Relaxed structures: ZrTa4Nb3N8

The amount of S in ZrTa4Nb3N8 was varied, by putting it in place of one N atom (site 6 of 8) in cells of 64 and 16 atoms. In each cell the atoms and the lattice relaxed.

ZrTa4Nb3N8 (P3m1), relaxed in HISS:
{"group": "P3m1", "cell": {"a": 2.957, "c": 22.25}, "sites": [["N", "1b", "1/3", "2/3", 0.1216], ["N", "1b", "1/3", "2/3", 0.2536], ["N", "1b", "1/3", "2/3", 0.3759], ["N", "1b", "1/3", "2/3", 0.4999], ["N", "1b", "1/3", "2/3", 0.6251], ["N", "1b", "1/3", "2/3", 0.7497], ["N", "1b", "1/3", "2/3", 0.875], ["N", "1b", "1/3", "2/3", 0.9994], ["Nb", "1c", "2/3", "1/3", 0.3128], ["Nb", "1c", "2/3", "1/3", 0.5626], ["Nb", "1c", "2/3", "1/3", 0.8122], ["Ta", "1a", 0, 0, 0.4378], ["Ta", "1a", 0, 0, 0.6874], ["Ta", "1a", 0, 0, 0.937], ["Ta", "1c", "2/3", "1/3", 0.0624], ["Zr", "1a", 0, 0, 0.1878]]}

S substituting for N (site 6 of 8) in ZrTa4Nb3N8 (P3m1), 3.12% S, relaxed in r2SCAN:
{"group": "P3m1", "cell": {"a": 5.985, "c": 22.55}, "sites": [["N", "1a", 0, 0, 0.1199], ["N", "1a", 0, 0, 0.2514], ["N", "1a", 0, 0, 0.3729], ["N", "1a", 0, 0, 0.6294], ["N", "1a", 0, 0, 0.7514], ["N", "1a", 0, 0, 0.8763], ["N", "1a", 0, 0, 0.9991], ["N", "3d", 0, 0.5, 0.9991], ["N", "3d", 0.0001, 0.5, 0.7513], ["N", "3d", 0.0002, 0.5001, 0.4993], ["N", "3d", 0.0045, 0.5022, 0.3738], ["N", "3d", 0.5, 0, 0.8763], ["N", "3d", 0.5, 0.0001, 0.1199], ["N", "3d", 0.5002, 0.0004, 0.2516], ["N", "3d", 0.5023, 0.0047, 0.6284], ["Nb", "1c", "2/3", "1/3", 0.3105], ["Nb", "1c", "2/3", "1/3", 0.5628], ["Nb", "1c", "2/3", "1/3", 0.8137], ["Nb", "3d", 0.1665, 0.333, 0.3105], ["Nb", "3d", 0.1667, 0.3334, 0.8137], ["Nb", "3d", 0.1734, 0.3467, 0.5675], ["S", "1a", 0, 0, 0.5006], ["Ta", "1b", "1/3", "2/3", 0.4378], ["Ta", "1b", "1/3", "2/3", 0.6899], ["Ta", "1b", "1/3", "2/3", 0.9373], ["Ta", "1c", "2/3", "1/3", 0.0616], ["Ta", "3d", 0.1667, 0.3333, 0.0615], ["Ta", "3d", 0.333, 0.1665, 0.69], ["Ta", "3d", 0.3333, 0.1667, 0.9374], ["Ta", "3d", 0.3461, 0.173, 0.4334], ["Zr", "1b", "1/3", "2/3", 0.186], ["Zr", "3d", 0.3332, 0.1666, 0.186]]}

S substituting for N (site 6 of 8) in ZrTa4Nb3N8 (P3m1), 3.12% S, relaxed in PBEsol:
{"group": "P3m1", "cell": {"a": 5.967, "c": 22.269}, "sites": [["N", "1a", 0, 0, 0.1201], ["N", "1a", 0, 0, 0.2514], ["N", "1a", 0, 0, 0.3731], ["N", "1a", 0, 0, 0.6293], ["N", "1a", 0, 0, 0.7514], ["N", "1a", 0, 0, 0.876], ["N", "1a", 0, 0, 0.9989], ["N", "3d", 0.0001, 0.5, 0.9989], ["N", "3d", 0.0002, 0.5001, 0.4996], ["N", "3d", 0.0003, 0.5001, 0.7513], ["N", "3d", 0.0054, 0.5027, 0.3738], ["N", "3d", 0.5, 0.0001, 0.1202], ["N", "3d", 0.5, 0.0001, 0.876], ["N", "3d", 0.5002, 0.0005, 0.2516], ["N", "3d", 0.503, 0.006, 0.6284], ["Nb", "1c", "2/3", "1/3", 0.3107], ["Nb", "1c", "2/3", "1/3", 0.5629], ["Nb", "1c", "2/3", "1/3", 0.8136], ["Nb", "3d", 0.1665, 0.333, 0.3106], ["Nb", "3d", 0.1667, 0.3334, 0.8136], ["Nb", "3d", 0.1736, 0.3471, 0.5677], ["S", "1a", 0, 0, 0.5008], ["Ta", "1b", "1/3", "2/3", 0.4379], ["Ta", "1b", "1/3", "2/3", 0.6897], ["Ta", "1b", "1/3", "2/3", 0.9371], ["Ta", "1c", "2/3", "1/3", 0.0616], ["Ta", "3d", 0.1667, 0.3333, 0.0615], ["Ta", "3d", 0.333, 0.1665, 0.69], ["Ta", "3d", 0.3333, 0.1667, 0.9371], ["Ta", "3d", 0.3462, 0.1731, 0.4335], ["Zr", "1b", "1/3", "2/3", 0.1861], ["Zr", "3d", 0.3332, 0.1666, 0.1861]]}

S substituting for N (site 6 of 8) in ZrTa4Nb3N8 (P3m1), 3.12% S, relaxed in HSE06:
{"group": "P3m1", "cell": {"a": 5.96, "c": 22.408}, "sites": [["N", "1a", 0, 0, 0.1205], ["N", "1a", 0, 0, 0.2514], ["N", "1a", 0, 0, 0.3726], ["N", "1a", 0, 0, 0.6289], ["N", "1a", 0, 0, 0.7516], ["N", "1a", 0, 0, 0.876], ["N", "1a", 0, 0, 0.9994], ["N", "3d", 0.0001, 0.5001, 0.7514], ["N", "3d", 0.0003, 0.5001, 0.4995], ["N", "3d", 0.0045, 0.5023, 0.3734], ["N", "3d", 0.5, 0, 0.9994], ["N", "3d", 0.5, 0.0001, 0.876], ["N", "3d", 0.5, 0.0001, 0.1205], ["N", "3d", 0.5002, 0.0003, 0.2516], ["N", "3d", 0.5023, 0.0047, 0.6279], ["Nb", "1c", "2/3", "1/3", 0.3104], ["Nb", "1c", "2/3", "1/3", 0.5627], ["Nb", "1c", "2/3", "1/3", 0.8137], ["Nb", "3d", 0.1665, 0.3331, 0.3104], ["Nb", "3d", "1/6", 0.3333, 0.8137], ["Nb", "3d", 0.1733, 0.3466, 0.5674], ["S", "1a", 0, 0, 0.5007], ["Ta", "1b", "1/3", "2/3", 0.4377], ["Ta", "1b", "1/3", "2/3", 0.6898], ["Ta", "1b", "1/3", "2/3", 0.9373], ["Ta", "1c", "2/3", "1/3", 0.0619], ["Ta", "3d", 0.1667, 0.3334, 0.0618], ["Ta", "3d", 0.333, 0.1665, 0.6899], ["Ta", "3d", 0.3333, 0.1667, 0.9374], ["Ta", "3d", 0.3458, 0.1729, 0.4333], ["Zr", "1b", "1/3", "2/3", 0.1862], ["Zr", "3d", 0.3332, 0.1666, 0.1862]]}

S substituting for N (site 6 of 8) in ZrTa4Nb3N8 (P3m1), 12.5% S, relaxed in r2SCAN:
16
Lattice="3.0073 0 0 -1.5036 2.6044 0 0 0 23.2476" pbc="T T T"
Ta 1.504 0.868 1.384
N 0 1.736 2.697
Zr 0 0 4.183
N 0 1.736 5.654
Nb 1.504 0.868 6.987
N 0 1.736 8.389
Ta 0 0 9.748
S 0 1.736 11.592
Nb 1.504 0.868 13.533
N 0 1.736 14.923
Ta 0 0 16.27
N 0 1.736 17.658
Nb 1.504 0.868 19.059
N 0 1.736 20.465
Ta 0 0 21.836
N 0 1.736 23.226

S substituting for N (site 6 of 8) in ZrTa4Nb3N8 (P3m1), 12.5% S, relaxed in PBEsol:
16
Lattice="2.9964 0 0 -1.4982 2.595 0 0 0 22.9733" pbc="T T T"
Ta 1.498 0.865 1.364
N 0 1.73 2.668
Zr 0 0 4.134
N 0 1.73 5.583
Nb 1.498 0.865 6.903
N 0 1.73 8.282
Ta 0 0 9.625
S 0 1.73 11.473
Nb 1.498 0.865 13.39
N 0 1.73 14.752
Ta 0 0 16.08
N 0 1.73 17.453
Nb 1.498 0.865 18.832
N 0 1.73 20.217
Ta 0 0 21.572
N 0 1.73 22.946

S substituting for N (site 6 of 8) in ZrTa4Nb3N8 (P3m1), 12.5% S, relaxed in HISS:
16
Lattice="2.9828 0 0 -1.4914 2.5832 0 0 0 23.1066" pbc="T T T"
Ta 1.491 0.861 1.38
N 0 1.722 2.691
Zr 0 0 4.159
N 0 1.722 5.621
Nb 1.491 0.861 6.941
N 0 1.722 8.329
Ta 0 0 9.685
S 0 1.722 11.526
Nb 1.491 0.861 13.444
N 0 1.722 14.823
Ta 0 0 16.171
N 0 1.722 17.555
Nb 1.491 0.861 18.944
N 0 1.722 20.336
Ta 0 0 21.706
N 0 1.722 23.092

S substituting for N (site 6 of 8) in ZrTa4Nb3N8 (P3m1), 12.5% S, relaxed in HSE06:
16
Lattice="2.9931 0 0 -1.4966 2.5921 0 0 0 23.1224" pbc="T T T"
Ta 1.497 0.864 1.381
N 0 1.728 2.693
Zr 0 0 4.162
N 0 1.728 5.623
Nb 1.497 0.864 6.945
N 0 1.728 8.329
Ta 0 0 9.688
S 0 1.728 11.54
Nb 1.497 0.864 13.459
N 0 1.728 14.836
Ta 0 0 16.183
N 0 1.728 17.568
Nb 1.497 0.864 18.958
N 0 1.728 20.35
Ta 0 0 21.72
N 0 1.728 23.107
